Relaxed structures: NaPb2O6I

In NaPb2O6I, one O atom in 24 (site 3 of 3) was replaced by N, F or S. All runs used one cell of 40 atoms, in which the atoms and the lattice relaxed.

NaPb2O6I (P21/c), relaxed in HSE06:
{"group": "P2_1/c", "cell": {"a": 6.073, "b": 5.69, "c": 10.188, "beta": 125.54}, "sites": [["I", "2d", 0.5, 0, 0.5], ["Na", "2a", 0, 0, 0], ["O", "4e", 0.2088, 0.0422, 0.2839], ["O", "4e", 0.332, 0.2013, 0.5633], ["O", "4e", 0.335, 0.7366, 0.52], ["Pb", "4e", 0.2689, 0.0188, 0.7615]]}

NaPb2O6I (P21/c), relaxed in PBEsol:
{"group": "P2_1/c", "cell": {"a": 6.067, "b": 5.646, "c": 10.207, "beta": 126.08}, "sites": [["I", "2d", 0.5, 0, 0.5], ["Na", "2a", 0, 0, 0], ["O", "4e", 0.202, 0.0411, 0.2796], ["O", "4e", 0.3265, 0.2018, 0.5628], ["O", "4e", 0.3345, 0.7283, 0.518], ["Pb", "4e", 0.2648, 0.0074, 0.761]]}

NaPb2O6I (P21/c), relaxed in r2SCAN:
{"group": "P2_1/c", "cell": {"a": 6.025, "b": 5.685, "c": 10.154, "beta": 125.75}, "sites": [["I", "2d", 0.5, 0, 0.5], ["Na", "2a", 0, 0, 0], ["O", "4e", 0.2077, 0.0363, 0.2796], ["O", "4e", 0.3232, 0.2054, 0.5577], ["O", "4e", 0.3309, 0.7369, 0.5203], ["Pb", "4e", 0.2651, 0.0141, 0.759]]}

N substituting for O (site 3 of 3) in NaPb2O6I (P21/c), 1 in 24, spin-polarized, relaxed in HSE06:
40
Lattice="6.1051 5.7371 0.0296 -6.071 5.7001 0.0017 0.1578 5.7412 8.3136" pbc="T T T"
I 3.078 8.583 0.037
Na -0.012 11.371 0.037
N -4.258 7.11 0.183
O 1.928 7.111 0.204
O 1.663 4.057 0.532
O 1.715 9.755 0.584
O 3.589 8.328 1.822
O -2.508 8.398 1.81
Pb 3.041 5.844 2.001
Pb -3.088 5.85 1.958
Pb 0.065 3.011 2.195
Pb 0.098 8.679 2.23
O -0.341 5.472 2.365
O -0.392 11.189 2.394
O 1.522 6.854 3.67
O 1.512 12.567 3.653
O 1.203 4.206 4.038
O 1.184 9.927 4.04
I 0.099 5.726 4.164
Na -2.935 8.556 4.161
Na 3.135 8.605 4.169
I 0.094 11.446 4.181
O -0.996 7.241 4.303
O -0.994 12.977 4.321
O -1.314 4.589 4.668
O -1.34 10.337 4.706
O 0.555 5.964 5.966
O 0.572 11.705 5.971
Pb 0.088 14.19 6.149
Pb 0.162 8.393 6.236
Pb -2.834 11.245 6.316
Pb 3.231 11.35 6.314
O -3.377 8.853 6.528
O 2.764 8.929 6.51
O -1.503 7.419 7.778
O -1.505 13.144 7.809
O -1.717 10.061 8.135
O 4.36 10.133 8.143
I 3.227 8.659 8.32
Na 0.173 11.471 8.324

N substituting for O (site 3 of 3) in NaPb2O6I (P21/c), 1 in 24, spin-polarized, relaxed in PBEsol:
40
Lattice="6.1002 5.6863 -0.0366 -6.0535 5.6359 0.0095 0.1135 5.6416 8.2278" pbc="T T T"
Na 0.026 5.668 -0.002
I -2.984 8.497 -0.004
I 3.083 8.495 -0.013
N -4.072 6.864 0.142
O 1.972 6.962 0.124
O 1.634 4.03 0.488
O 1.657 9.62 0.561
O 3.607 8.244 1.786
O -2.533 8.292 1.835
Pb -3.042 5.686 1.901
Pb 3.057 5.668 1.953
Pb 0.097 2.798 2.085
Pb 0.056 8.523 2.127
O -0.571 5.434 2.303
O -0.377 11.094 2.268
O 1.424 6.803 3.503
O 1.563 12.422 3.581
O 1.16 4.141 3.855
O 1.199 9.755 3.94
I 0.036 5.646 4.103
Na -2.973 8.489 4.139
Na 3.129 8.482 4.068
I 0.099 11.299 4.087
O -0.977 12.858 4.223
O -1.073 7.171 4.325
O -1.335 10.169 4.594
O 4.749 10.178 4.655
O 0.626 5.877 5.894
O 0.577 11.527 5.908
Pb 0.068 8.455 6.063
Pb 0.095 14.079 6.053
Pb 3.15 11.288 6.228
Pb -2.927 11.298 6.344
O 2.692 8.689 6.385
O -3.409 8.74 6.45
O -1.481 7.331 7.682
O -1.354 13.071 7.728
O -1.801 10.006 8.124
O 4.264 10.06 8.055
Na 6.178 11.297 8.173

N substituting for O (site 3 of 3) in NaPb2O6I (P21/c), 1 in 24, spin-polarized, relaxed in r2SCAN:
40
Lattice="6.0575 5.7285 0.0042 -6.0188 5.6862 0.0326 0.1208 5.7341 8.27" pbc="T T T"
I -3.002 2.839 0.021
Na -0.005 11.352 0.039
N -4.248 7.107 0.216
O 1.877 7.11 0.2
O 1.638 4.08 0.476
O 1.692 9.774 0.533
O 3.543 8.344 1.834
O -2.495 8.425 1.855
Pb -3.062 5.811 1.983
Pb 3.021 5.801 1.999
Pb 0.043 2.966 2.164
Pb 0.078 8.628 2.195
O -0.328 5.491 2.323
O -0.374 11.205 2.352
O 1.526 6.851 3.695
O 1.518 12.557 3.684
O 1.191 4.186 4.02
O 1.17 9.898 4.024
I 0.08 5.714 4.143
Na 3.094 8.593 4.133
Na -2.927 8.54 4.16
I 0.077 11.425 4.164
O -1.02 7.237 4.278
O -1.014 12.966 4.301
O -1.35 4.566 4.609
O -1.383 10.31 4.64
O 0.507 5.923 5.967
O 0.52 11.649 5.977
Pb 0.079 14.197 6.146
Pb 0.15 8.414 6.226
Pb -2.85 11.258 6.28
Pb 3.166 11.355 6.253
O 2.732 8.884 6.43
O -3.367 8.814 6.476
O -1.513 7.375 7.786
O -1.506 13.089 7.831
O -1.7 10.036 8.097
O 4.325 10.109 8.076
I 3.169 8.645 8.265
Na 0.136 11.452 8.285

S substituting for O (site 3 of 3) in NaPb2O6I (P21/c), 1 in 24, relaxed in HSE06:
40
Lattice="6.117 6.0455 -0.1814 -5.9047 5.8157 -0.0496 0.1377 5.7639 8.1765" pbc="T T T"
I 3.197 3.359 -0.076
O 2.059 7.448 -0.109
S -3.873 7.14 0.037
O 1.604 4.269 0.288
O 1.704 10.071 0.256
O 3.619 8.894 1.566
O -2.345 9.203 1.73
Pb 0.122 8.898 1.832
Pb 3.107 5.921 1.938
Pb 0.188 2.997 2.067
Pb -2.834 5.323 2.148
O -0.281 11.453 2.143
O -0.2 6.111 2.223
O 1.273 13.215 3.497
O 1.477 4.549 3.577
O 1.66 10.573 3.714
Na -2.827 8.58 3.919
I 0.194 11.713 3.939
O -1.134 4.382 3.953
I 0.117 5.792 4.029
Na 3.14 8.741 4.002
O 1.386 7.167 4.14
O -1.258 12.849 4.179
O -0.882 10.221 4.417
O -1.194 7.045 4.528
O 0.651 11.996 5.744
Pb 0.235 14.541 5.722
O 0.43 5.412 5.838
Pb 0.167 8.574 5.915
Pb -2.919 11.32 5.869
Pb 3.177 11.869 6.053
O -3.346 8.859 6.279
O 3.115 9.2 6.268
O -1.411 7.586 7.609
O -1.764 10.208 7.905
O -0.898 14.061 7.877
O 4.157 10.793 8.007
Na 0.153 11.741 8.042
Na 6.115 11.697 7.972
I -2.838 8.681 8.1

S substituting for O (site 3 of 3) in NaPb2O6I (P21/c), 1 in 24, relaxed in PBEsol:
40
Lattice="6.0732 6.0274 -0.1929 -5.8584 5.7946 -0.037 0.1217 5.7453 8.1422" pbc="T T T"
I 3.162 3.352 -0.09
O 2.017 7.412 -0.092
S -3.844 7.08 0.016
O 1.531 4.251 0.276
O 1.7 10.075 0.274
O 3.616 8.846 1.595
O -2.333 9.17 1.748
Pb 3.046 5.929 1.929
Pb 0.126 8.865 1.852
Pb 0.16 2.981 2.018
Pb -2.816 5.332 2.135
O -0.285 11.42 2.095
O -0.185 6.11 2.2
O 1.269 13.193 3.497
O 1.506 4.533 3.575
O 1.672 10.521 3.687
O -1.137 4.33 3.928
Na -2.804 8.553 3.908
I 0.18 11.664 3.916
I 0.113 5.772 4.029
Na 3.122 8.729 3.957
O 1.399 7.161 4.176
O -1.309 12.785 4.16
O -0.898 10.135 4.37
O -1.219 7.019 4.527
O 0.622 11.922 5.745
Pb 0.246 14.534 5.672
Pb -2.88 11.298 5.805
O 0.414 5.353 5.855
Pb 0.203 8.584 5.945
Pb 3.132 11.835 5.982
O -3.332 8.81 6.238
O 3.044 9.184 6.196
O -1.377 7.53 7.6
O -0.873 14.023 7.834
O -1.711 10.176 7.888
Na 6.048 11.649 7.935
O 4.085 10.794 7.958
Na 0.117 11.74 8.005
I -2.818 8.645 8.081

S substituting for O (site 3 of 3) in NaPb2O6I (P21/c), 1 in 24, relaxed in r2SCAN:
40
Lattice="6.0772 6.0279 -0.1667 -5.8712 5.8041 -0.0338 0.133 5.7704 8.1604" pbc="T T T"
I 3.166 3.342 -0.07
O 2.016 7.418 -0.101
S -3.881 7.106 0.06
O 1.557 4.256 0.28
O 1.678 10.056 0.256
O 3.567 8.846 1.614
O -2.345 9.174 1.761
Pb 3.079 5.939 1.948
Pb 0.126 8.859 1.864
Pb 0.168 2.975 2.048
O -0.263 11.455 2.127
Pb -2.824 5.346 2.163
O -0.187 6.105 2.218
O 1.313 13.182 3.528
O 1.481 4.536 3.599
O 1.643 10.52 3.738
Na -2.812 8.596 3.934
I 0.186 11.695 3.942
O -1.153 4.38 3.971
I 0.116 5.792 4.041
Na 3.125 8.745 3.996
O 1.403 7.166 4.157
O -1.262 12.856 4.159
O -0.929 10.203 4.387
O -1.198 7.06 4.52
Pb 0.244 14.555 5.75
O 0.608 11.943 5.768
O 0.417 5.408 5.863
Pb 0.173 8.614 5.937
Pb -2.88 11.341 5.861
Pb 3.145 11.85 6.024
O 3.081 9.175 6.244
O -3.292 8.854 6.255
O -1.382 7.563 7.633
O -1.715 10.198 7.929
O -0.893 14.02 7.885
O 4.123 10.785 7.988
Na 0.141 11.748 8.045
Na 6.065 11.678 7.973
I -2.82 8.675 8.097
